Relaxed structures: CoNi3Si4

In CoNi3Si4, every Si atom was replaced by Al, Ge or Sn. Each began in the structure of CoNi3Si4, and the atoms and the lattice relaxed within its symmetry.

CoNi3Al4 (R3), relaxed in PBE (GPAW):
{"group": "R3", "cell": {"a": 6.542, "c": 8.004}, "sites": [["Al", "3a", 0, 0, 0.1526], ["Al", "9b", 0.0437, 0.2711, 0.6171], ["Co", "3a", 0, 0, 0.8546], ["Ni", "9b", 0.1005, 0.6943, 0.0471]]}

CoNi3Ge4 (R3), relaxed in PBE (GPAW):
{"group": "R3", "cell": {"a": 6.655, "c": 8.144}, "sites": [["Co", "3a", 0, 0, 0.8609], ["Ge", "3a", 0, 0, 0.1566], ["Ge", "9b", 0.0467, 0.2728, 0.6145], ["Ni", "9b", 0.0963, 0.6873, 0.0463]]}

CoNi3Sn4 (R3), relaxed in PBE (GPAW):
{"group": "R3", "cell": {"a": 7.169, "c": 8.795}, "sites": [["Co", "3a", 0, 0, 0.8546], ["Ni", "9b", 0.1021, 0.6955, 0.0485], ["Sn", "3a", 0, 0, 0.1576], ["Sn", "9b", 0.0487, 0.2736, 0.6142]]}

CoNi3Al4 (R3), held on the lattice of CoNi3Si4, relaxed in PBE (GPAW):
{"group": "R3", "cell": {"a": 6.37, "c": 7.74}, "sites": [["Al", "3a", 0, 0, 0.1531], ["Al", "9b", 0.0426, 0.2707, 0.6169], ["Co", "3a", 0, 0, 0.8535], ["Ni", "9b", 0.1001, 0.6958, 0.0475]]}
